Relaxed structures: LaYTa2O8

Shear strain was applied to LaYTa2O8 between [010] and [001]. The strain is the decrease of the right angle between them, in hundredths of a radian. Indices refer to the conventional cell of the ordered crystal (P2). Only the atoms relaxed in the strained cells.

LaYTa2O8 (P2), relaxed in HSE06 (VASP):
{"group": "P2", "cell": {"a": 5.207, "b": 5.614, "c": 5.384, "beta": 96.63}, "sites": [["La", "1a", 0, 0.2316, 0], ["O", "2e", 0.2535, 0.8973, 0.8496], ["O", "2e", 0.2536, 0.0924, 0.3689], ["O", "2e", 0.2719, 0.5713, 0.2527], ["O", "2e", 0.2825, 0.4373, 0.7485], ["Ta", "1c", 0.5, 0.6855, 0], ["Ta", "1d", 0.5, 0.3153, 0.5], ["Y", "1b", 0, 0.7709, 0.5]]}

LaYTa2O8 (P2), +1.2% shear strain between [010] and [001], relaxed in HSE06 (VASP):
12
Lattice="-0.0038 -0.6167 5.1707 0.0326 5.3837 0.0169 -5.6155 -0.0334 -0.0001" pbc="T T T"
Y -1.261 4.039 0.026
O -0.565 0.379 1.318
O -5.075 3.153 1.319
O -2.389 2.522 1.414
O -3.112 5.175 1.47
Ta -1.76 1.023 2.597
Ta -3.822 3.71 2.592
O -3.164 2.228 3.709
O -2.38 4.901 3.781
O -0.577 1.694 3.872
O -5.072 4.26 3.871
La -4.311 0.701 5.173

LaYTa2O8 (P2), +1.2% shear strain between [010] and [001], relaxed in PBEsol (VASP):
12
Lattice="-0.0038 -0.6305 5.1594 0.0323 5.3792 0.0019 -5.5546 -0.0333 0" pbc="T T T"
Y -1.269 4.033 0.009
O -0.524 0.366 1.308
O -5.058 3.138 1.305
O -2.385 2.491 1.395
O -3.057 5.139 1.425
Ta -1.729 1.014 2.587
Ta -3.79 3.7 2.576
O -3.097 2.252 3.729
O -2.407 -0.468 3.764
O -0.529 1.689 3.856
O -5.055 4.251 3.855
La -4.257 0.687 5.159

LaYTa2O8 (P2), +1.2% shear strain between [010] and [001], relaxed in r2SCAN (VASP):
12
Lattice="-0.0038 -0.6164 5.1798 0.0326 5.4036 0.0196 -5.6039 -0.0335 -0.0001" pbc="T T T"
Y -1.276 4.051 0.024
O -0.546 0.369 1.323
O -5.087 3.153 1.328
O -2.392 2.513 1.412
O -3.098 5.173 1.461
Ta -1.742 1.028 2.602
Ta -3.828 3.725 2.599
O -3.138 2.267 3.738
O -2.414 -0.463 3.776
O -0.551 1.712 3.871
O -5.083 4.287 3.878
La -4.296 0.707 5.183

LaYTa2O8 (P2), +2.4% shear strain between [010] and [001], relaxed in HSE06 (VASP):
12
Lattice="-0.0077 -0.6167 5.1707 0.0653 5.3837 0.0169 -5.6155 -0.0667 -0.0002" pbc="T T T"
Y -1.235 4.041 0.039
O -0.554 0.377 1.322
O -5.053 3.129 1.316
O -2.369 2.505 1.414
O -3.067 5.15 1.463
Ta -1.754 1.008 2.604
Ta -3.799 3.69 2.586
O -3.168 2.199 3.699
O -2.352 4.881 3.78
O -0.578 1.693 3.877
O -5.047 4.238 3.869
La -4.307 0.673 5.171

LaYTa2O8 (P2), +2.4% shear strain between [010] and [001], relaxed in PBEsol (VASP):
12
Lattice="-0.0076 -0.6305 5.1594 0.0646 5.3792 0.0019 -5.5546 -0.0666 0" pbc="T T T"
Y -1.244 4.031 0.017
O -0.515 0.363 1.309
O -5.037 3.112 1.304
O -2.367 2.474 1.395
O -3.016 5.116 1.422
Ta -1.722 0.999 2.593
Ta -3.768 3.68 2.571
O -3.095 2.228 3.724
O -2.412 -0.486 3.763
O -0.525 1.687 3.858
O -5.032 4.228 3.854
La -4.253 0.66 5.158

LaYTa2O8 (P2), +2.4% shear strain between [010] and [001], relaxed in r2SCAN (VASP):
12
Lattice="-0.0077 -0.6164 5.1798 0.0651 5.4036 0.0196 -5.6039 -0.0669 -0.0002" pbc="T T T"
Y -1.25 4.05 0.033
O -0.537 0.367 1.325
O -5.066 3.128 1.327
O -2.375 2.496 1.412
O -3.057 5.149 1.457
Ta -1.736 1.014 2.608
Ta -3.805 3.705 2.593
O -3.137 2.241 3.732
O -2.352 4.923 3.795
O -0.548 1.71 3.873
O -5.058 4.263 3.877
La -4.292 0.679 5.182

LaYTa2O8 (P2), +3.6% shear strain between [010] and [001], relaxed in HSE06 (VASP):
12
Lattice="-0.0115 -0.6167 5.1707 0.0979 5.3837 0.0169 -5.6155 -0.1001 -0.0003" pbc="T T T"
Y -1.205 4.044 0.054
O -0.541 0.377 1.328
O -5.029 3.108 1.311
O -2.347 2.49 1.415
O -3.021 5.127 1.457
Ta -1.748 0.994 2.612
Ta -3.775 3.67 2.58
O -3.179 2.165 3.684
O -2.323 4.86 3.779
O -0.581 1.692 3.885
O -5.022 4.216 3.866
La -4.304 0.644 5.17

LaYTa2O8 (P2), +3.6% shear strain between [010] and [001], relaxed in PBEsol (VASP):
12
Lattice="-0.0114 -0.6305 5.1594 0.0968 5.3792 0.0019 -5.5546 -0.1 0" pbc="T T T"
Y -1.218 4.03 0.025
O -0.507 0.36 1.311
O -5.015 3.086 1.303
O -2.349 2.457 1.395
O -2.976 5.094 1.42
Ta -1.715 0.984 2.599
Ta -3.745 3.661 2.566
O -3.094 2.202 3.718
O -2.319 4.874 3.764
O -0.522 1.686 3.86
O -5.008 4.204 3.853
La -4.249 0.632 5.157

LaYTa2O8 (P2), +3.6% shear strain between [010] and [001], relaxed in r2SCAN (VASP):
12
Lattice="-0.0115 -0.6164 5.1798 0.0977 5.4036 0.0196 -5.6039 -0.1004 -0.0004" pbc="T T T"
Y -1.224 4.049 0.043
O -0.528 0.364 1.327
O -5.045 3.101 1.326
O -2.357 2.479 1.412
O -3.016 5.127 1.453
Ta -1.729 0.999 2.615
Ta -3.783 3.685 2.587
O -3.136 2.215 3.725
O -2.323 4.904 3.794
O -0.545 1.709 3.875
O -5.033 4.239 3.875
La -4.288 0.652 5.18
